Computed properties of YFeF6 (Fm-3m)

The starting structure is a calculated one from the Alexandria database (agm002389497).

HSE06: hybrid DFT (our DFT code), gave the structure
r2SCAN: meta-GGA DFT (our DFT code), relaxed for itself
PBEsol+SOC: plane-wave DFT (VASP), at the HSE06 geometry
PET-OMat-S: machine-learned potential, relaxed for itself

Computing times, on virtual CPUs of a shared AMD EPYC server
Method | k-points | One run
HSE06 (our DFT code) | 5×5×5 | 32 s on 4 CPUs
HSE06 (VASP) | 3×3×3 | not given
r2SCAN (our DFT code) | 5×5×5 | 21 s on 1 CPU
PBEsol+SOC (VASP) | 5×5×5 | not given
r2SCAN (our DFT code, second run) | 5×5×5 | 16 s on 1 CPU
TASK (VASP) | 5×5×5 | not given
HISS (our DFT code) | 3×3×3 | 52 s on 1 CPU
PET-OMat-S | n/a | under 1 s on 1 CPU
PBEsol+DMFT (w2dynamics) | 8×8×8 | not given
One run is the wall time to compute the 8-atom cell from scratch, at fixed geometry with those k-points, plus any analysis of its bands, orbitals and charges, which differs between methods. Semilocal runs correct the energies, forces and stresses of HSE06 (VASP) for a coarse k-mesh, and a single run's time leaves them out. DMFT's k-points and times are for primitive cells, which can have fewer atoms, and one run covers its bands and all the iterations of its loop.

Bulk YFeF6 was computed with parallel spins. At its relaxed geometry under PBEsol, the lower of two antiparallel starts ends within 15 meV per magnetic atom, so the true order is left open.

The crystal is cubic (Fm-3m). Its primitive cell in POSCAR format:
YFeF6
1.0
0 4.1056 4.1056
4.1056 0 4.1056
4.1056 4.1056 0
F Fe Y
6 1 1
Direct
0.7355 0.2645 0.2645
0.2645 0.7355 0.7355
0.2645 0.7355 0.2645
0.7355 0.2645 0.7355
0.2645 0.2645 0.7355
0.7355 0.7355 0.2645
0.5 0.5 0.5
0 0 0

Y has 6 F at 2.17 Å; Fe has 6 F at 1.93 Å.

Property | Method and value
Band gap (eV) | HSE06 gives 5.35, r2SCAN gives 2.85, PBEsol+SOC gives 1.43
Formation energy (eV/atom) | HSE06 gives −3.509, r2SCAN gives −3.493
Spin moment per atom (μB) | HSE06 gives 0.62, r2SCAN gives 0.62, PBEsol+SOC gives 0.62
Volume per atom (Å³) | HSE06 gives 17.30, r2SCAN gives 17.29, PET-OMat-S gives 17.70
Bulk modulus (GPa) | PET-OMat-S gives 85
Shear modulus (GPa) | PET-OMat-S gives 36

In HSE06 the conduction edge is mainly Fe d. Dynamical mean-field theory (PBEsol+DMFT in w2dynamics; U = 7.2 eV and J = 0.82 eV on Fe d; a static U of 12 eV on F p) describes the paramagnet at 600 K. Such results depend on U and J, and a gap is typically 0.6 eV off. The paramagnet is an insulator, whose states are 56% Fe d just below the gap and 97% just above. It has a gap of about 6.0 eV and unscreened d moments of up to 4.8 μB.

At 0 K, PBEsol in our DFT code finds no imaginary vibration at the zone centre.